Relaxed structures: HfZr4Se5Te5

A uniaxial stress strained HfZr4Se5Te5 along [1-100]. Positive strain is tensile. Indices refer to the conventional cell of the ordered crystal (P3m1). The atoms and the rest of the lattice relaxed, so that the only stress is the imposed one.

HfZr4Se5Te5 (P3m1), -1.5% uniaxial strain along [1-100], relaxed in r2SCAN+rVV10 (VASP):
{"group": "Cm", "cell": {"a": 6.632, "b": 3.898, "c": 32.619, "beta": 90.38}, "sites": [["Hf", "2a", 0.0001, 0, 0.5006], ["Se", "2a", 0.1663, 0.5, 0.3485], ["Se", "2a", 0.1663, 0.5, 0.7595], ["Se", "2a", 0.1668, 0.5, 0.9473], ["Se", "2a", 0.3332, 0, 0.853], ["Se", "2a", 0.3338, 0, 0.041], ["Te", "2a", 0.1669, 0.5, 0.5555], ["Te", "2a", 0.1672, 0.5, 0.1439], ["Te", "2a", 0.3329, 0, 0.2454], ["Te", "2a", 0.333, 0, 0.6565], ["Te", "2a", 0.3333, 0, 0.4456], ["Zr", "2a", 0, 0, 0.9002], ["Zr", "2a", 0.0001, 0, 0.3027], ["Zr", "2a", 0.0002, 0, 0.714], ["Zr", "2a", 0.4999, 0.5, 0.0865]]}

HfZr4Se5Te5 (P3m1), -1.5% uniaxial strain along [1-100], relaxed in rev-vdW-DF2 (VASP):
{"group": "Cm", "cell": {"a": 6.552, "b": 3.854, "c": 32.405, "beta": 90.39}, "sites": [["Hf", "2a", 0, 0, 0.5005], ["Se", "2a", 0.1662, 0.5, 0.7605], ["Se", "2a", 0.1662, 0.5, 0.3498], ["Se", "2a", 0.1667, 0.5, 0.9488], ["Se", "2a", 0.3333, 0, 0.8517], ["Se", "2a", 0.3339, 0, 0.04], ["Te", "2a", 0.1668, 0.5, 0.5571], ["Te", "2a", 0.1671, 0.5, 0.1458], ["Te", "2a", 0.333, 0, 0.2438], ["Te", "2a", 0.333, 0, 0.6548], ["Te", "2a", 0.3333, 0, 0.4438], ["Zr", "2a", 0.0003, 0, 0.3025], ["Zr", "2a", 0.0005, 0, 0.7136], ["Zr", "2a", 0.4996, 0.5, 0.0869], ["Zr", "2a", 0.5, 0.5, 0.9002]]}

HfZr4Se5Te5 (P3m1), +1.5% uniaxial strain along [1-100], relaxed in r2SCAN+rVV10 (VASP):
{"group": "Cm", "cell": {"a": 6.834, "b": 3.876, "c": 32.391, "beta": 90.27}, "sites": [["Hf", "2a", 0.4998, 0.5, 0.5005], ["Se", "2a", 0.1668, 0.5, 0.8535], ["Se", "2a", 0.1674, 0.5, 0.0416], ["Se", "2a", 0.3324, 0, 0.759], ["Se", "2a", 0.3332, 0, 0.3478], ["Se", "2a", 0.3333, 0, 0.9471], ["Te", "2a", 0.1663, 0.5, 0.6568], ["Te", "2a", 0.1668, 0.5, 0.4457], ["Te", "2a", 0.1672, 0.5, 0.2454], ["Te", "2a", 0.3328, 0, 0.5552], ["Te", "2a", 0.3334, 0, 0.1439], ["Zr", "2a", 0.0001, 0, 0.9003], ["Zr", "2a", 0.0007, 0, 0.3025], ["Zr", "2a", 0.5, 0.5, 0.0867], ["Zr", "2a", 0.5, 0.5, 0.7139]]}

HfZr4Se5Te5 (P3m1), +1.5% uniaxial strain along [1-100], relaxed in rev-vdW-DF2 (VASP):
{"group": "Cm", "cell": {"a": 6.752, "b": 3.829, "c": 32.208, "beta": 90.31}, "sites": [["Hf", "2a", 0.4997, 0.5, 0.5005], ["Se", "2a", 0.1669, 0.5, 0.8521], ["Se", "2a", 0.1682, 0.5, 0.0406], ["Se", "2a", 0.3322, 0, 0.76], ["Se", "2a", 0.3326, 0, 0.3493], ["Se", "2a", 0.3334, 0, 0.9485], ["Te", "2a", 0.166, 0.5, 0.6549], ["Te", "2a", 0.1665, 0.5, 0.244], ["Te", "2a", 0.1666, 0.5, 0.4442], ["Te", "2a", 0.3329, 0, 0.5567], ["Te", "2a", 0.3343, 0, 0.1457], ["Zr", "2a", 0.0001, 0, 0.3025], ["Zr", "2a", 0.0001, 0, 0.9003], ["Zr", "2a", 0.0005, 0, 0.0871], ["Zr", "2a", 0.4998, 0.5, 0.7136]]}

HfZr4Se5Te5 (P3m1), +3% uniaxial strain along [1-100], relaxed in r2SCAN+rVV10 (VASP):
{"group": "Cm", "cell": {"a": 6.935, "b": 3.866, "c": 32.279, "beta": 90.5}, "sites": [["Hf", "2a", 0.4995, 0.5, 0.5005], ["Se", "2a", 0.167, 0.5, 0.8537], ["Se", "2a", 0.1685, 0.5, 0.0419], ["Se", "2a", 0.3312, 0, 0.7588], ["Se", "2a", 0.3329, 0, 0.3475], ["Se", "2a", 0.3331, 0, 0.9469], ["Te", "2a", 0.1658, 0.5, 0.6569], ["Te", "2a", 0.167, 0.5, 0.4459], ["Te", "2a", 0.1677, 0.5, 0.2455], ["Te", "2a", 0.3321, 0, 0.5551], ["Te", "2a", 0.3338, 0, 0.1438], ["Zr", "2a", 0.0001, 0, 0.0867], ["Zr", "2a", 0.0001, 0, 0.9003], ["Zr", "2a", 0.0014, 0, 0.3025], ["Zr", "2a", 0.4999, 0.5, 0.714]]}

HfZr4Se5Te5 (P3m1), +3% uniaxial strain along [1-100], relaxed in rev-vdW-DF2 (VASP):
{"group": "Cm", "cell": {"a": 6.852, "b": 3.821, "c": 32.071, "beta": 90.59}, "sites": [["Hf", "2a", 0.4995, 0.5, 0.5005], ["Se", "2a", 0.1671, 0.5, 0.8524], ["Se", "2a", 0.1698, 0.5, 0.041], ["Se", "2a", 0.3309, 0, 0.7597], ["Se", "2a", 0.332, 0, 0.3489], ["Se", "2a", 0.3333, 0, 0.9484], ["Te", "2a", 0.1654, 0.5, 0.655], ["Te", "2a", 0.1665, 0.5, 0.244], ["Te", "2a", 0.1668, 0.5, 0.4443], ["Te", "2a", 0.3323, 0, 0.5566], ["Te", "2a", 0.3354, 0, 0.1457], ["Zr", "2a", 0.0002, 0, 0.9004], ["Zr", "2a", 0.0003, 0, 0.3024], ["Zr", "2a", 0.0012, 0, 0.0872], ["Zr", "2a", 0.4995, 0.5, 0.7135]]}

HfZr4Se5Te5 (P3m1), +3% uniaxial strain along [1-100], other dimensions held, relaxed in r2SCAN+rVV10 (VASP):
{"group": "Cm", "cell": {"a": 6.935, "b": 3.887, "c": 32.498, "beta": 90.0}, "sites": [["Hf", "2a", 0.4984, 0.5, 0.5005], ["Se", "2a", 0.1688, 0.5, 0.8542], ["Se", "2a", 0.1724, 0.5, 0.0422], ["Se", "2a", 0.3289, 0, 0.7585], ["Se", "2a", 0.3306, 0, 0.347], ["Se", "2a", 0.3322, 0, 0.9466], ["Te", "2a", 0.1664, 0.5, 0.6575], ["Te", "2a", 0.1675, 0.5, 0.4463], ["Te", "2a", 0.1683, 0.5, 0.2459], ["Te", "2a", 0.3294, 0, 0.5546], ["Te", "2a", 0.3347, 0, 0.1432], ["Zr", "2a", 0.0003, 0, 0.3024], ["Zr", "2a", 0.0005, 0, 0.9004], ["Zr", "2a", 0.0027, 0, 0.0866], ["Zr", "2a", 0.4989, 0.5, 0.7141]]}

HfZr4Se5Te5 (P3m1), +3% uniaxial strain along [1-100], other dimensions held, relaxed in rev-vdW-DF2 (VASP):
{"group": "Cm", "cell": {"a": 6.852, "b": 3.841, "c": 32.314, "beta": 90.0}, "sites": [["Hf", "2a", 0.0001, 0, 0.5005], ["Se", "2a", 0.1686, 0.5, 0.8527], ["Se", "2a", 0.1722, 0.5, 0.0415], ["Se", "2a", 0.3281, 0, 0.7591], ["Se", "2a", 0.3301, 0, 0.3487], ["Se", "2a", 0.3313, 0, 0.9479], ["Te", "2a", 0.1665, 0.5, 0.6553], ["Te", "2a", 0.1683, 0.5, 0.2447], ["Te", "2a", 0.1695, 0.5, 0.4448], ["Te", "2a", 0.3309, 0, 0.5561], ["Te", "2a", 0.334, 0, 0.1453], ["Zr", "2a", 0.002, 0, 0.0873], ["Zr", "2a", 0.4983, 0.5, 0.7134], ["Zr", "2a", 0.5, 0.5, 0.9003], ["Zr", "2a", 0.5, 0.5, 0.3026]]}
